Relaxed structures: Tl2Ba2CuO6

Biaxial strain was applied to Tl2Ba2CuO6 in the (100) plane. Positive strain is tensile. Indices refer to the conventional cell of the ordered crystal (I4/mmm). The atoms and the rest of the lattice relaxed, so that the only stress is the imposed one.

Tl2Ba2CuO6 (I4/mmm), spin-polarized, unstable to distortion according to a learned potential, relaxed in PBE (Quantum ESPRESSO) (doubtful):
{"group": "I4/mmm", "cell": {"a": 3.907, "c": 23.848}, "sites": [["Ba", "4e", 0, 0, 0.0812], ["Cu", "2b", 0, 0, 0.5], ["O", "4c", 0, 0.5, 0], ["O", "4e", 0, 0, 0.2112], ["O", "4e", 0, 0, 0.3827], ["Tl", "4e", 0, 0, 0.2979]]}

Tl2Ba2CuO6 (I4/mmm), +0.75% biaxial strain in the (100) plane, spin-polarized, relaxed in PBE (Quantum ESPRESSO) (doubtful):
{"group": "Immm", "cell": {"a": 3.887, "b": 3.936, "c": 24.026}, "sites": [["Ba", "4i", 0, 0, 0.081], ["Cu", "2c", 0, 0, 0.5], ["O", "2b", 0, 0.5, 0.5], ["O", "2d", 0, 0.5, 0], ["O", "4i", 0, 0, 0.2117], ["O", "4i", 0, 0, 0.3821], ["Tl", "4i", 0, 0, 0.2978]]}

Tl2Ba2CuO6 (I4/mmm), +1.5% biaxial strain in the (100) plane, spin-polarized, relaxed in PBE (Quantum ESPRESSO) (doubtful):
{"group": "Immm", "cell": {"a": 3.867, "b": 3.965, "c": 24.205}, "sites": [["Ba", "4i", 0, 0, 0.0807], ["Cu", "2c", 0, 0, 0.5], ["O", "2b", 0, 0.5, 0.5], ["O", "2d", 0, 0.5, 0], ["O", "4i", 0, 0, 0.2122], ["O", "4i", 0, 0, 0.3814], ["Tl", "4i", 0, 0, 0.2977]]}

Tl2Ba2CuO6 (I4/mmm), +2.25% biaxial strain in the (100) plane, spin-polarized, relaxed in PBE (Quantum ESPRESSO) (doubtful):
{"group": "Immm", "cell": {"a": 3.847, "b": 3.995, "c": 24.384}, "sites": [["Ba", "4i", 0, 0, 0.0804], ["Cu", "2c", 0, 0, 0.5], ["O", "2b", 0, 0.5, 0.5], ["O", "2d", 0, 0.5, 0], ["O", "4i", 0, 0, 0.2127], ["O", "4i", 0, 0, 0.3808], ["Tl", "4i", 0, 0, 0.2976]]}

Tl2Ba2CuO6 (I4/mmm), +2.25% biaxial strain in the (100) plane, other dimensions held, spin-polarized, relaxed in PBE (Quantum ESPRESSO) (doubtful):
{"group": "Immm", "cell": {"a": 3.907, "b": 3.995, "c": 24.384}, "sites": [["Ba", "4i", 0, 0, 0.0801], ["Cu", "2c", 0, 0, 0.5], ["O", "2b", 0, 0.5, 0.5], ["O", "2d", 0, 0.5, 0], ["O", "4i", 0, 0, 0.2129], ["O", "4i", 0, 0, 0.3806], ["Tl", "4i", 0, 0, 0.2975]]}
